BeMg4S4Te (R3m)

BeMg4S4Te was derived from CdZn4S4Te (R3m; itself made from ZnS by substitution) by replacing Cd by Be, then replacing Zn by Mg.

We optimised the atoms and lattice with plane-wave r2SCAN in our DFT code, keeping the symmetry. We then ran G0W0@r2SCAN (VASP) on the result. For comparison we relaxed it with PBEsol (our DFT code).

Computing times, on virtual CPUs of a shared AMD EPYC server
Method | k-points | One run
r2SCAN (our DFT code) | 9×9×9 | 2.7 min on 1 CPU
PBEsol (our DFT code) | 9×9×9 | 81 s on 1 CPU
r2SCAN+D4 (our DFT code) | 9×9×9 | 79 s on 1 CPU
HSE06 (our DFT code) | 9×9×9 | 82 s on 16 CPUs
HSEsol (our DFT code) | 9×9×9 | 68 s on 16 CPUs
G0W0@r2SCAN (VASP) | 4×4×4 | not given
evGW0@r2SCAN (VASP) | 3×3×3 | not given
One run is the wall time to compute the 10-atom cell from scratch, at fixed geometry with those k-points, plus any analysis of its bands, orbitals and charges, which differs between methods.

A machine-learned potential finds that this structure, once disturbed, distorts and gains at least 28 meV per atom. The G0W0@r2SCAN gap is rough, as its basis and k-mesh aren't fully converged. Spin-orbit coupling is left out of the properties listed below, though the crystal holds Te. The formation energy's elemental references include the S8 molecule.

The crystal is trigonal (R3m). Its primitive cell in POSCAR format:
BeMg4S4Te
1.0
-4.0016 0 0
2.0008 -3.4655 0
2.0008 1.1552 16.5541
S Mg Be Te
4 4 1 1
Direct
0.6398 0.3199 0.9597
0.8407 0.9204 0.7611
0.0426 0.5213 0.5639
0.0808 0.0404 0.1212
0.5412 0.2706 0.8118
0.7425 0.8712 0.6137
0.9446 0.4723 0.4169
0.4463 0.7232 0.1695
0.9973 0.9987 0.996
0.5575 0.7788 0.3363

Property | Method and value
Band gap (eV) | r2SCAN gives 1.70, G0W0@r2SCAN gives 2.66, PBEsol gives 0.98
Formation energy (eV/atom) | r2SCAN gives −1.323, PBEsol gives −1.112
Volume per atom (Å³) | r2SCAN gives 22.96, PBEsol gives 22.68
Harmonic-mean electron mass (m_e) | r2SCAN gives 0.280, PBEsol gives 0.250

In r2SCAN the gap is direct; the valence edge is mainly Te p; the conduction edge is mainly Mg s and S s. The self-consistent evGW0@r2SCAN in the program VASP gives a band gap of 2.83 eV.

At 0 K, r2SCAN finds no imaginary vibration at the zone centre.